Relaxed structures: CsBrF6

In CsBrF6, every Cs atom was replaced by Li or Na. Each began in the structure of CsBrF6, and the atoms and the lattice relaxed within its symmetry.

CsBrF6 (R-3m), relaxed in PBEsol+D3(BJ) (GPAW):
{"group": "R-3m", "cell": {"a": 5.629, "c": 15.324}, "sites": [["Br", "3b", 0, 0, 0.5], ["Cs", "3a", 0, 0, 0], ["F", "18h", 0.0163, 0.5081, 0.0956]]}

CsBrF6 (R-3m), relaxed in optB88-vdW (SIESTA):
{"group": "R-3m", "cell": {"a": 5.672, "c": 15.267}, "sites": [["Br", "3b", 0, 0, 0.5], ["Cs", "3a", 0, 0, 0], ["F", "18h", 0.0094, 0.5047, 0.0945]]}

LiBrF6 (R-3m), unstable to distortion according to a learned potential, relaxed in optB88-vdW (SIESTA):
{"group": "R-3m", "cell": {"a": 5.284, "c": 14.841}, "sites": [["Br", "3b", 0, 0, 0.5], ["F", "18h", 0.0043, 0.5021, 0.9109], ["Li", "3a", 0, 0, 0]]}

NaBrF6 (R-3m), unstable to distortion according to a learned potential, relaxed in PBEsol+D3(BJ) (GPAW):
{"group": "R-3m", "cell": {"a": 5.274, "c": 14.742}, "sites": [["Br", "3b", 0, 0, 0.5], ["F", "18h", 0.0007, 0.5004, 0.091], ["Na", "3a", 0, 0, 0]]}

NaBrF6 (R-3m), unstable to distortion according to a learned potential, relaxed in optB88-vdW (SIESTA):
{"group": "R-3m", "cell": {"a": 5.331, "c": 14.855}, "sites": [["Br", "3b", 0, 0, 0.5], ["F", "18h", 0.0032, 0.5016, 0.9102], ["Na", "3a", 0, 0, 0]]}
